Crystal record: Al4TeSe2S (Cm)

Al4TeSe2S was derived from In4TeSe2S (Cm; itself made from InTe by substitution) by replacing In by Al.

How was it computed?
Structure relaxed by PBE in the program VASP. Relaxed separately: the machine-learned potential PET-OMat-S.

Computing times, on virtual CPUs of a shared server
Method | k-points | One run
PBE (VASP) | 8×8×7 | 3 min on 2 CPUs
PET-OMat-S | n/a | under 1 s on 1 CPU
One run is the wall time to compute the 8-atom cell from scratch, at fixed geometry with those k-points, plus any analysis of its bands, orbitals and charges, which differs between methods.

A machine-learned potential finds that this structure, once disturbed, distorts and gains at least 88 meV per atom. The density of states is a broadened average over interpolated bands, and can be 20% or more from the value at the Fermi level itself. The formation energy's elemental references include the S8 molecule.

Where are the atoms?
The crystal is monoclinic (Cm). Its primitive cell in extended XYZ format, in Å:
8
Lattice="5.8736 -3.0768 -0.0779 5.8736 3.0768 -0.0779 -5.9515 0 5.6462" pbc="T T T"
S 8.598 0 0.936
Se -3.173 0 4.738
Se 0.923 0 2.676
Al 0.255 -1.44 5.513
Al 0.255 1.44 5.513
Al 2.758 1.59 2.734
Al 2.758 -1.59 2.734
Te 4.859 0 2.763

What is known of its stability?
At 0 K, PET-OMat-S finds it unstable, with imaginary vibration at the zone centre (down to 117i cm⁻¹).

What does the calculation predict?
Property | Method and value
Formation energy (eV/atom) | PBE gives −0.405, PET-OMat-S gives −0.414
Volume per atom (Å³) | PBE gives 25.15, PET-OMat-S gives 25.14
Density of states at E_F (states/eV per atom) | PBE gives 0.05

It has no band gap in PBE, and the states at the Fermi level are mainly Se p, Te p and Al s.